Relaxed structures: In2Al2Se3Te3

In a sheet of In2Al2Se3Te3, one Te atom in 6 (next to 1 Al and 2 In) was replaced by Cl or Br. All runs used one cell of 20 atoms, in which the atoms and the in-plane lattice relaxed.

A sheet of In2Al2Se3Te3, relaxed in PBE (VASP):
20
Lattice="0 -7.9605 0 7.121 3.9803 0 0 0 19.9118" pbc="T T F"
Te 6.46 -1.99 6.403
Te 6.46 1.99 6.403
Se 2.426 -3.98 7.108
Se 2.426 0 7.108
In 4.965 -3.98 7.742
In 4.965 0 7.742
Al 1.401 -5.97 8.33
Al 1.401 -1.99 8.33
Te 6.728 -3.98 9.951
Te 6.728 0 9.951
Se 2.956 -5.97 10.258
Se 2.956 -1.99 10.258
Al 2.466 -3.98 11.942
Al 2.466 0 11.942
In 5.946 -1.99 12.132
In 5.946 1.99 12.132
Se 4.531 -3.98 13.264
Se 4.531 0 13.264
Te 1.286 -5.97 13.489
Te 1.286 -1.99 13.489

Cl substituting for Te (next to 1 Al and 2 In) in a sheet of In2Al2Se3Te3, 1 in 6, relaxed in PBE (VASP):
20
Lattice="0 -7.8209 0 7.1655 3.9104 0 0 0 19.9118" pbc="T T F"
Te 6.269 -1.955 6.353
Cl 5.574 1.955 6.532
Se 2.225 -3.864 7.083
Se 2.225 -0.047 7.083
In 4.763 -3.805 7.9
In 4.763 -0.106 7.9
Al 1.236 -5.866 8.326
Al 1.521 -1.955 8.59
Te 6.913 -3.962 9.849
Te 6.913 0.051 9.849
Se 3.121 -5.866 10.153
Se 3.357 -1.955 10.192
Al 2.698 -3.976 11.902
Al 2.698 0.065 11.902
In 6.107 -1.955 12.136
In 6.09 1.955 12.111
Se 4.7 -3.923 13.31
Te 1.493 -1.955 13.301
Se 4.7 0.013 13.31
Te 1.453 -5.866 13.452

Br substituting for Te (next to 1 Al and 2 In) in a sheet of In2Al2Se3Te3, 1 in 6, relaxed in PBE (VASP):
20
Lattice="0 -7.8503 0 7.1565 3.9251 0 0 0 19.9118" pbc="T T F"
Te 6.26 -1.963 6.4
Br 5.695 1.963 6.409
Se 2.214 -3.879 7.082
Se 2.214 -0.046 7.082
In 4.746 -3.813 7.944
In 4.746 -0.112 7.944
Al 1.237 -5.888 8.325
Al 1.498 -1.963 8.57
Te 6.921 -3.978 9.879
Te 6.921 0.053 9.879
Se 3.127 -5.888 10.139
Se 3.341 -1.963 10.184
Al 2.674 -3.986 11.886
Al 2.674 0.061 11.886
In 6.077 -1.963 12.142
In 6.085 1.963 12.128
Se 4.676 -3.941 13.302
Te 1.496 -1.963 13.316
Se 4.676 0.016 13.302
Te 1.443 -5.888 13.433
